Relaxed structures: In5AlAs4P2

In In5AlAs4P2, every P atom was replaced by N or Sb. Each began in the structure of In5AlAs4P2, and the atoms and the lattice relaxed within its symmetry.

In5AlAs4P2 (Pmm2), relaxed in optB88-vdW (SIESTA):
{"group": "Pmm2", "cell": {"a": 4.266, "b": 12.861, "c": 6.048}, "sites": [["Al", "1d", 0.5, 0.5, 0.4924], ["As", "2g", 0, 0.1691, 0.2432], ["As", "2h", 0.5, 0.3448, 0.7405], ["In", "1a", 0, 0, 0.9894], ["In", "2g", 0, 0.3443, 0.0061], ["In", "2h", 0.5, 0.1674, 0.5049], ["P", "1b", 0, 0.5, 0.2836], ["P", "1c", 0.5, 0, 0.7452]]}

In5AlAs4N2 (Pmm2), relaxed in PBEsol (VASP):
{"group": "Pmm2", "cell": {"a": 3.902, "b": 12.174, "c": 5.572}, "sites": [["Al", "1d", 0.5, 0.5, 0.434], ["As", "2g", 0, 0.1669, 0.2378], ["As", "2h", 0.5, 0.3474, 0.7291], ["In", "1a", 0, 0, 0.9459], ["In", "2g", 0, 0.3607, 0.0353], ["In", "2h", 0.5, 0.1486, 0.5382], ["N", "1b", 0, 0.5, 0.2888], ["N", "1c", 0.5, 0, 0.7504]]}

In5AlAs4N2 (Pmm2), relaxed in optB88-vdW (SIESTA):
{"group": "Pmm2", "cell": {"a": 3.993, "b": 12.392, "c": 5.673}, "sites": [["Al", "1d", 0.5, 0.5, 0.4407], ["As", "2g", 0, 0.1672, 0.2378], ["As", "2h", 0.5, 0.347, 0.7303], ["In", "1a", 0, 0, 0.9473], ["In", "2g", 0, 0.3609, 0.0334], ["In", "2h", 0.5, 0.1488, 0.5345], ["N", "1b", 0, 0.5, 0.2904], ["N", "1c", 0.5, 0, 0.7499]]}

In5AlSb2As4 (Pmm2), relaxed in PBEsol (VASP):
{"group": "Pmm2", "cell": {"a": 4.367, "b": 13.079, "c": 6.163}, "sites": [["Al", "1d", 0.5, 0.5, 0.5257], ["As", "2g", 0, 0.171, 0.2452], ["As", "2h", 0.5, 0.3417, 0.7448], ["In", "1a", 0, 0, 0.0207], ["In", "2g", 0, 0.3325, 0.9897], ["In", "2h", 0.5, 0.1795, 0.4881], ["Sb", "1b", 0, 0.5, 0.2769], ["Sb", "1c", 0.5, 0, 0.741]]}

In5AlSb2As4 (Pmm2), relaxed in optB88-vdW (SIESTA):
{"group": "Pmm2", "cell": {"a": 4.443, "b": 13.311, "c": 6.27}, "sites": [["Al", "1d", 0.5, 0.5, 0.5243], ["As", "2g", 0, 0.1712, 0.2448], ["As", "2h", 0.5, 0.3428, 0.7441], ["In", "1a", 0, 0, 0.0202], ["In", "2g", 0, 0.3331, 0.9902], ["In", "2h", 0.5, 0.1796, 0.4889], ["Sb", "1b", 0, 0.5, 0.2785], ["Sb", "1c", 0.5, 0, 0.7411]]}
